Relaxed structures: CdZn5SSe5

One point defect at a time was put into CdZn5SSe5: Se vacancy (site 2 of 5); S-on-Se antisite (site 5 of 5); Zn interstitial. The perfect cell has 36 atoms. Its lattice was held, and the atoms relaxed.

CdZn5SSe5 (Cm), relaxed in HSE06:
{"group": "Cm", "cell": {"a": 15.029, "b": 4.035, "c": 9.656, "beta": 105.52}, "sites": [["Cd", "2a", 0.3862, 0, 0.278], ["S", "2a", 0.151, 0.5, 0.6824], ["Se", "2a", 0.0983, 0.5, 0.066], ["Se", "2a", 0.2574, 0, 0.4148], ["Se", "2a", 0.3151, 0, 0.9969], ["Se", "2a", 0.4319, 0.5, 0.7329], ["Se", "2a", 0.4979, 0.5, 0.3571], ["Zn", "2a", 0.0631, 0, 0.6189], ["Zn", "2a", 0.113, 0, 0.2195], ["Zn", "2a", 0.2182, 0.5, 0.9316], ["Zn", "2a", 0.2723, 0.5, 0.5668], ["Zn", "2a", 0.4456, 0, 0.8852]]}

A neutral Se vacancy (site 2 of 5) in CdZn5SSe5 (Cm), 36-atom cell, relaxed in HSE06:
35
Lattice="7.5143 6.0523 0.0131 -7.5143 6.0523 -0.0131 -2.5999 0 9.2999" pbc="T T T"
Se 2.74 6.035 0.037
Se -4.774 8.087 0.024
Zn -3.468 6.059 0.614
Zn 4.046 8.063 0.628
Zn 4.047 4.035 0.661
Zn 0.477 2.052 1.046
Zn 0.477 6.018 1.046
Zn 0.603 10.087 1.037
Se 0.282 4.035 2.533
Se -7.203 6.047 2.479
Se 0.311 8.075 2.492
S -3.114 1.979 2.979
S -3.114 6.09 2.979
S -3.116 10.087 2.981
Zn -1.986 4.035 3.599
Zn 5.577 6.026 3.675
Zn -1.937 8.096 3.662
Zn -5.236 6.405 3.847
Zn 2.278 7.717 3.86
Zn 2.279 4.035 4.076
Se -5.417 8.108 5.541
Se 2.098 6.014 5.555
Se -1.9 4.035 6.023
Se -1.469 8.267 6.043
Se -1.469 11.907 6.043
Cd 0.682 10.087 6.469
Cd -0.33 2.034 6.715
Cd -0.33 6.035 6.715
Zn -4.224 4.035 7.063
Zn 3.914 6.023 7.298
Zn -3.6 8.099 7.285
Se -3.923 2.016 8.658
Se -3.923 6.054 8.658
Se -3.892 10.087 8.734
Se -7.308 4.035 9.283

A neutral Se vacancy (site 2 of 5) in CdZn5SSe5 (Cm), 36-atom cell, relaxed in PBEsol:
35
Lattice="7.4303 5.9804 0.0036 -7.4303 5.9804 -0.0036 -2.5823 0 9.1896" pbc="T T T"
Se 2.708 5.965 0.04
Se -4.722 7.989 0.036
Zn -3.438 5.98 0.618
Zn 3.992 7.975 0.621
Zn 4 3.987 0.652
Zn 0.474 2.026 1.042
Zn 0.474 5.948 1.042
Zn 0.601 9.967 1.013
Se 0.271 3.987 2.509
Se -7.138 5.968 2.456
Se 0.292 7.986 2.46
S -3.085 9.967 2.949
S -3.091 1.965 2.95
S -3.091 6.009 2.95
Zn -1.973 3.987 3.552
Zn 5.498 5.962 3.618
Zn -1.932 7.992 3.614
Zn -5.195 6.283 3.84
Zn 2.235 7.671 3.844
Zn 2.253 3.987 4.016
Se 2.074 5.943 5.49
Se -5.356 8.011 5.486
Se -1.895 3.987 5.955
Se -1.45 8.194 5.97
Se -1.45 11.741 5.97
Cd -6.713 3.987 6.321
Cd -0.33 2.006 6.631
Cd -0.33 5.968 6.631
Zn -4.164 3.987 6.999
Zn 3.87 5.952 7.204
Zn -3.56 8.003 7.2
Se -3.896 1.997 8.557
Se -3.896 5.977 8.557
Se -3.866 9.967 8.631
Se -7.242 3.987 9.13

A neutral Se vacancy (site 2 of 5) in CdZn5SSe5 (Cm), 36-atom cell, relaxed in r2SCAN:
35
Lattice="7.4802 6.0181 0.0046 -7.4802 6.0181 -0.0046 -2.5985 0 9.2477" pbc="T T T"
Se 2.726 6 0.048
Se -4.754 8.042 0.043
Zn -3.456 6.02 0.616
Zn 4.024 8.022 0.62
Zn 4.031 4.012 0.657
Zn 0.473 2.041 1.045
Zn 0.473 5.984 1.045
Zn 0.599 10.03 1.027
Se 0.274 4.012 2.524
Se -7.18 6.009 2.475
Se 0.301 8.033 2.48
S -3.106 1.971 2.964
S -3.106 6.053 2.964
S -3.103 10.03 2.969
Zn -1.985 4.012 3.574
Zn 5.543 5.995 3.647
Zn -1.937 8.047 3.642
Zn -5.218 6.359 3.832
Zn 2.262 7.683 3.837
Zn 2.271 4.012 4.045
Se 2.091 5.982 5.518
Se -5.389 8.06 5.513
Se -1.915 4.012 5.985
Se -1.47 8.227 6.01
Se -1.47 11.833 6.01
Cd -6.774 4.012 6.389
Cd -0.33 2.028 6.676
Cd -0.33 5.996 6.676
Zn -4.211 4.012 7.025
Zn -3.586 8.052 7.248
Zn 3.894 5.99 7.252
Se -3.919 2.007 8.613
Se -3.919 6.017 8.613
Se -3.889 10.03 8.686
Se -7.293 4.012 9.223

A neutral S-on-Se antisite (site 5 of 5) in CdZn5SSe5 (Cm), 36-atom cell, relaxed in HSE06:
36
Lattice="7.5143 6.0523 0.0131 -7.5143 6.0523 -0.0131 -2.5999 0 9.2999" pbc="T T T"
Se -4.722 4.048 0.015
Se 2.749 6.052 0.034
Se -4.722 8.057 0.015
Zn 4.052 4.038 0.642
Zn -3.378 6.052 0.586
Zn 4.052 8.067 0.642
Zn 0.458 6.052 1.021
Zn 0.529 2.013 1.066
Zn 0.529 10.092 1.066
Se 0.325 4.04 2.474
Se -7.184 6.052 2.472
Se 0.325 8.064 2.474
S -3.098 2.018 2.95
S -3.085 6.052 2.926
S -3.098 10.086 2.95
Zn -1.94 4.036 3.548
Zn -1.94 8.068 3.548
Zn 5.572 6.052 3.557
Zn 2.295 4.031 4.037
Zn -5.213 6.052 4.013
Zn 2.295 8.074 4.037
Se -5.383 4.045 5.45
Se 2.127 6.052 5.448
Se -5.383 8.06 5.45
Se -1.66 4.046 5.994
Se -9.154 6.052 5.967
Se -1.66 8.058 5.994
Cd -0.175 2.027 6.714
Cd -0.16 6.052 6.714
Cd -0.175 10.077 6.714
Zn -3.74 4.105 7.306
Zn 3.788 6.052 7.27
Zn -3.74 8 7.306
Se -3.903 2.033 8.683
S -3.9 6.052 8.687
Se -3.903 10.072 8.683

A neutral S-on-Se antisite (site 5 of 5) in CdZn5SSe5 (Cm), 36-atom cell, relaxed in PBEsol:
36
Lattice="7.4303 5.9804 0.0036 -7.4303 5.9804 -0.0036 -2.5823 0 9.1896" pbc="T T T"
Se -4.671 4.001 0.03
Se 2.714 5.98 0.04
Se -4.671 7.96 0.03
Zn 4.007 3.991 0.631
Zn -3.336 5.98 0.583
Zn 4.007 7.97 0.631
Zn 0.447 5.98 1.006
Zn 0.52 1.988 1.052
Zn 0.52 9.973 1.052
Se 0.316 3.992 2.446
Se 0.316 7.968 2.446
Se -7.111 5.98 2.454
S -3.063 1.995 2.919
S -3.051 5.98 2.894
S -3.063 9.966 2.919
Zn -1.924 3.988 3.505
Zn 5.503 5.98 3.503
Zn -1.924 7.973 3.505
Zn 2.27 3.983 3.977
Zn -5.153 5.98 3.961
Zn 2.27 7.978 3.977
Se -5.323 3.997 5.383
Se 2.103 5.98 5.371
Se -5.323 7.964 5.383
Se -1.659 3.999 5.924
Se -9.066 5.98 5.905
Se -1.659 7.962 5.924
Cd -0.173 2.005 6.632
Cd -0.156 5.98 6.632
Cd -0.173 9.956 6.632
Zn -3.711 4.06 7.228
Zn 3.734 5.98 7.181
Zn -3.711 7.901 7.228
Se -3.876 2.01 8.582
S -3.872 5.98 8.588
Se -3.876 9.951 8.582

A neutral S-on-Se antisite (site 5 of 5) in CdZn5SSe5 (Cm), 36-atom cell, relaxed in r2SCAN:
36
Lattice="7.4802 6.0181 0.0046 -7.4802 6.0181 -0.0046 -2.5985 0 9.2477" pbc="T T T"
Se -4.702 4.025 0.036
Se 2.734 6.018 0.047
Se -4.702 8.011 0.036
Zn 4.037 4.015 0.636
Zn -3.358 6.018 0.588
Zn 4.037 8.021 0.636
Zn 0.45 6.018 1.015
Zn 0.522 2.001 1.06
Zn 0.522 10.035 1.06
Se 0.317 4.017 2.46
Se -7.159 6.018 2.466
Se 0.317 8.019 2.46
S -3.084 2.007 2.936
S -3.072 6.018 2.912
S -3.084 10.029 2.936
Zn -1.936 4.013 3.528
Zn 5.542 6.018 3.527
Zn -1.936 8.023 3.528
Zn 2.285 4.008 4.003
Zn -5.189 6.018 3.986
Zn 2.285 8.028 4.003
Se -5.359 4.023 5.415
Se 2.117 6.018 5.404
Se -5.359 8.014 5.415
Se -9.128 6.018 5.94
Se -1.669 4.024 5.959
Se -1.669 8.012 5.959
Cd -0.174 2.017 6.678
Cd -0.157 6.018 6.678
Cd -0.174 10.019 6.678
Zn 3.762 6.018 7.222
Zn -3.733 4.083 7.266
Zn -3.733 7.953 7.266
Se -3.9 2.022 8.634
S -3.896 6.018 8.639
Se -3.9 10.014 8.634

A neutral Zn interstitial in CdZn5SSe5 (Cm), 36-atom cell, relaxed in HSE06:
37
Lattice="7.5143 6.0523 0.0131 -7.5143 6.0523 -0.0131 -2.5999 0 9.2999" pbc="T T T"
Se -4.685 3.951 0.044
Se 2.76 6.052 0.036
Se -4.685 8.154 0.044
Zn -3.45 6.052 0.643
Zn 4.09 4.091 0.67
Zn 4.09 8.013 0.67
Zn 0.507 2.052 1.072
Zn 0.518 6.052 1.081
Zn 0.507 10.052 1.072
Se 0.326 4.044 2.504
Se -7.167 6.052 2.477
Se 0.326 8.06 2.504
S -3.101 2.026 2.958
S -3.102 6.052 2.96
S -3.101 10.078 2.958
Zn 5.57 6.052 3.449
Zn -1.943 4.037 3.555
Zn -1.943 8.067 3.555
Zn 2.297 4.044 4.045
Zn -5.225 6.052 4.035
Zn 2.297 8.061 4.045
Se -5.4 4.034 5.433
Se -5.4 8.071 5.433
Se 2.136 6.052 5.465
Se 5.873 6.052 5.835
Se -1.65 4.041 5.992
Se -1.65 8.064 5.992
Cd -0.181 2.012 6.703
Cd -0.159 6.052 6.717
Cd -0.181 10.092 6.703
Zn -3.753 4.059 7.253
Zn 3.826 6.052 7.272
Zn -3.753 8.046 7.253
Se -3.935 2.061 8.672
Zn -8.982 6.052 8.678
Se -3.907 6.052 8.696
Se -3.935 10.044 8.672

A neutral Zn interstitial in CdZn5SSe5 (Cm), 36-atom cell, relaxed in PBEsol:
37
Lattice="7.4303 5.9804 0.0036 -7.4303 5.9804 -0.0036 -2.5823 0 9.1896" pbc="T T T"
Se 2.726 5.98 0.039
Se -4.635 3.925 0.057
Se -4.635 8.036 0.057
Zn -3.397 5.98 0.648
Zn 4.048 4.049 0.663
Zn 4.048 7.912 0.663
Zn 0.504 2.003 1.064
Zn 0.509 5.98 1.068
Zn 0.504 9.958 1.064
Se 0.316 3.986 2.463
Se -7.095 5.98 2.482
Se 0.316 7.974 2.463
S -3.065 2.003 2.93
S -3.059 5.98 2.933
S -3.065 9.958 2.93
Zn 5.486 5.98 3.4
Zn -1.919 3.99 3.508
Zn -1.919 7.971 3.508
Zn 2.265 3.989 3.974
Zn -5.148 5.98 3.994
Zn 2.265 7.972 3.974
Se -5.337 3.984 5.369
Se 2.093 5.98 5.366
Se -5.337 7.977 5.369
Se 5.773 5.98 5.79
Se -1.647 3.988 5.92
Se -1.647 7.972 5.92
Cd -0.172 1.992 6.622
Cd -0.164 5.98 6.635
Cd -0.172 9.969 6.622
Zn -3.716 4.005 7.174
Zn 3.725 5.98 7.161
Zn -3.716 7.956 7.174
Se -3.9 2.013 8.572
Zn -8.902 5.98 8.564
Se -3.873 5.98 8.594
Se -3.9 9.948 8.572

A neutral Zn interstitial in CdZn5SSe5 (Cm), 36-atom cell, relaxed in r2SCAN:
37
Lattice="7.4802 6.0181 0.0046 -7.4802 6.0181 -0.0046 -2.5985 0 9.2477" pbc="T T T"
Se 2.741 6.018 0.048
Se -4.671 3.934 0.062
Se -4.671 8.102 0.062
Zn -3.429 6.018 0.646
Zn 4.065 4.068 0.666
Zn 4.065 7.969 0.666
Zn 0.494 2.026 1.053
Zn 0.507 6.018 1.08
Zn 0.494 10.01 1.053
Se 0.32 4.015 2.487
Se -7.145 6.018 2.475
Se 0.32 8.021 2.487
S -3.091 2.016 2.945
S -3.086 6.018 2.946
S -3.091 10.02 2.945
Zn 5.534 6.018 3.412
Zn -1.935 4.014 3.533
Zn -1.935 8.023 3.533
Zn 2.284 4.028 4.015
Zn -5.198 6.018 4.007
Zn 2.284 8.009 4.015
Se -5.375 4.011 5.395
Se 2.145 6.018 5.438
Se -5.375 8.025 5.395
Se 5.835 6.018 5.784
Se -1.656 4.019 5.957
Se -1.656 8.017 5.957
Cd -0.18 1.997 6.666
Cd -0.148 6.018 6.677
Cd -0.18 10.039 6.666
Zn -3.744 4.041 7.208
Zn -3.744 7.995 7.208
Zn 3.833 6.018 7.253
Se -3.944 2.061 8.625
Zn -8.949 6.018 8.64
Se -3.903 6.018 8.648
Se -3.944 9.975 8.625
